Relaxed structures: Ba2SrPbSe4

One point defect at a time was put into Ba2SrPbSe4: Se vacancy (next to 3 Ba, 2 Pb and 1 Sr); Sr-on-Ba antisite (site 1 of 2); Ba vacancy (site 2 of 2). The perfect cell has 32 atoms. Its lattice was held, and the atoms relaxed.

Ba2SrPbSe4 (P2/m), relaxed in PBEsol:
{"group": "P2/m", "cell": {"a": 7.76, "b": 4.493, "c": 7.793, "beta": 109.47}, "sites": [["Ba", "1a", 0, 0, 0], ["Ba", "1f", 0, 0.5, 0.5], ["Pb", "1g", 0.5, 0, 0.5], ["Se", "2m", 0.2634, 0, 0.7546], ["Se", "2n", 0.2629, 0.5, 0.254], ["Sr", "1e", 0.5, 0.5, 0]]}

A neutral Se vacancy (next to 3 Ba, 2 Pb and 1 Sr) in Ba2SrPbSe4 (P2/m), 32-atom cell, relaxed in r2SCAN:
31
Lattice="0 -9.1101 0 5.2356 -4.555 7.4462 -10.5045 0 7.4427" pbc="T T T"
Ba -1.341 -6.833 3.745
Pb -5.244 -4.55 3.719
Ba -1.266 -2.278 3.748
Pb -5.244 -0.006 3.719
Se -3.993 -6.833 5.546
Se 3.813 -6.833 5.514
Se -7.799 -9.095 5.63
Se 0.083 -9.078 5.632
Se -7.799 -4.57 5.63
Se 0.083 -4.588 5.632
Se -4.033 -2.278 5.566
Se 3.955 -11.388 5.793
Sr -6.477 -6.833 7.345
Sr 1.347 -11.388 7.42
Ba 5.206 -9.037 7.425
Ba 5.206 -4.628 7.425
Ba -2.615 -9.128 7.465
Sr 1.286 -6.833 7.461
Ba -2.615 -4.537 7.465
Sr -6.586 -2.278 7.459
Se -5.369 -9.061 9.234
Se -5.369 -4.604 9.234
Se 2.526 -9.103 9.298
Se 2.526 -4.562 9.298
Se -9.094 -2.278 9.336
Se -1.233 -11.388 9.371
Se -1.215 -6.833 9.357
Pb -7.961 -8.831 11.04
Pb -7.961 -4.834 11.04
Ba -3.935 -6.833 11.15
Ba -4.08 -11.388 11.192

A neutral Se vacancy (next to 3 Ba, 2 Pb and 1 Sr) in Ba2SrPbSe4 (P2/m), 32-atom cell, relaxed in PBEsol:
31
Lattice="0 -8.9853 0 5.1613 -4.4927 7.3474 -10.3581 0 7.3458" pbc="T T T"
Ba -1.317 -6.739 3.689
Pb -5.172 -4.489 3.677
Ba -1.256 -2.246 3.695
Pb -5.172 -0.004 3.677
Se -3.935 -6.739 5.479
Se 3.779 -6.739 5.462
Se -3.972 -2.246 5.495
Se -7.694 -8.97 5.552
Se 0.08 -8.957 5.554
Se -7.694 -4.508 5.552
Se 0.08 -4.521 5.554
Se 3.866 -11.232 5.665
Sr 1.313 -11.232 7.328
Ba 5.133 -8.928 7.328
Sr -6.403 -6.739 7.261
Ba 5.133 -4.55 7.328
Ba -2.578 -9.001 7.367
Sr 1.273 -6.739 7.358
Ba -2.578 -4.477 7.367
Sr -6.493 -2.246 7.356
Se -5.29 -8.942 9.114
Se -5.29 -4.536 9.114
Se -1.223 -11.232 9.248
Se 2.493 -8.982 9.172
Se -1.202 -6.739 9.232
Se 2.493 -4.496 9.172
Se -8.963 -2.246 9.227
Pb -7.84 -8.761 10.91
Pb -7.84 -4.717 10.91
Ba -4.012 -11.232 11.034
Ba -3.888 -6.739 11.002

A neutral Sr-on-Ba antisite (site 1 of 2) in Ba2SrPbSe4 (P2/m), 32-atom cell, relaxed in r2SCAN:
{"group": "C2/m", "cell": {"a": 18.205, "b": 9.11, "c": 12.874, "beta": 90.21}, "sites": [["Ba", "2b", 0, 0.5, 0], ["Ba", "4i", 0.2498, 0.5, 0.4995], ["Ba", "8j", 0.1247, 0.2488, 0.7508], ["Pb", "2c", 0, 0, 0.5], ["Pb", "2d", 0, 0.5, 0.5], ["Pb", "4i", 0.2412, 0, 0.0016], ["Se", "4i", 0.0044, 0, 0.2501], ["Se", "4i", 0.0046, 0.5, 0.2539], ["Se", "4i", 0.2452, 0.5, 0.2445], ["Se", "4i", 0.2452, 0, 0.2457], ["Se", "8j", 0.1204, 0.2496, 0.4952], ["Se", "8j", 0.1258, 0.2386, 0.0047], ["Sr", "2a", 0, 0, 0], ["Sr", "8j", 0.1244, 0.2487, 0.2492]]}

A neutral Sr-on-Ba antisite (site 1 of 2) in Ba2SrPbSe4 (P2/m), 32-atom cell, relaxed in PBEsol:
{"group": "C2/m", "cell": {"a": 17.958, "b": 8.985, "c": 12.698, "beta": 90.26}, "sites": [["Ba", "2b", 0, 0.5, 0], ["Ba", "4i", 0.2497, 0.5, 0.4996], ["Ba", "8j", 0.1246, 0.2489, 0.7508], ["Pb", "2c", 0, 0, 0.5], ["Pb", "2d", 0, 0.5, 0.5], ["Pb", "4i", 0.2452, 0, 0.0008], ["Se", "4i", 0.0044, 0, 0.2499], ["Se", "4i", 0.0045, 0.5, 0.254], ["Se", "4i", 0.2452, 0.5, 0.2447], ["Se", "4i", 0.2457, 0, 0.2459], ["Se", "8j", 0.1206, 0.2495, 0.4954], ["Se", "8j", 0.1264, 0.2409, 0.0044], ["Sr", "2a", 0, 0, 0], ["Sr", "8j", 0.1246, 0.2487, 0.2491]]}

A neutral Ba vacancy (site 2 of 2) in Ba2SrPbSe4 (P2/m), 32-atom cell, spin-polarized, relaxed in r2SCAN:
{"group": "C2/m", "cell": {"a": 18.205, "b": 9.11, "c": 12.874, "beta": 90.21}, "sites": [["Ba", "2d", 0, 0.5, 0.5], ["Ba", "4i", 0.2498, 0.5, 0.9998], ["Ba", "8j", 0.1189, 0.2449, 0.2585], ["Pb", "8j", 0.1265, 0.2437, 0.7385], ["Se", "4i", 0.0087, 0.5, 0.7538], ["Se", "4i", 0.0132, 0, 0.7578], ["Se", "4i", 0.2486, 0, 0.7433], ["Se", "4i", 0.2496, 0.5, 0.7447], ["Se", "8j", 0.1202, 0.2503, 0.0023], ["Se", "8j", 0.1325, 0.2578, 0.5122], ["Sr", "2a", 0, 0, 0], ["Sr", "2b", 0, 0.5, 0], ["Sr", "4i", 0.2455, 0, 0.4994]]}

A neutral Ba vacancy (site 2 of 2) in Ba2SrPbSe4 (P2/m), 32-atom cell, spin-polarized, relaxed in PBEsol (doubtful):
{"group": "C2/m", "cell": {"a": 17.958, "b": 8.985, "c": 12.698, "beta": 90.26}, "sites": [["Ba", "2d", 0, 0.5, 0.5], ["Ba", "4i", 0.2499, 0.5, 0.9998], ["Ba", "8j", 0.1196, 0.2455, 0.2577], ["Pb", "8j", 0.1264, 0.2449, 0.7426], ["Se", "4i", 0.0084, 0.5, 0.7545], ["Se", "4i", 0.0115, 0, 0.7594], ["Se", "4i", 0.2488, 0.5, 0.7449], ["Se", "4i", 0.2491, 0, 0.7439], ["Se", "8j", 0.1203, 0.25, 0.0002], ["Se", "8j", 0.1325, 0.2585, 0.5113], ["Sr", "2a", 0, 0, 0], ["Sr", "2b", 0, 0.5, 0], ["Sr", "4i", 0.2452, 0, 0.5001]]}
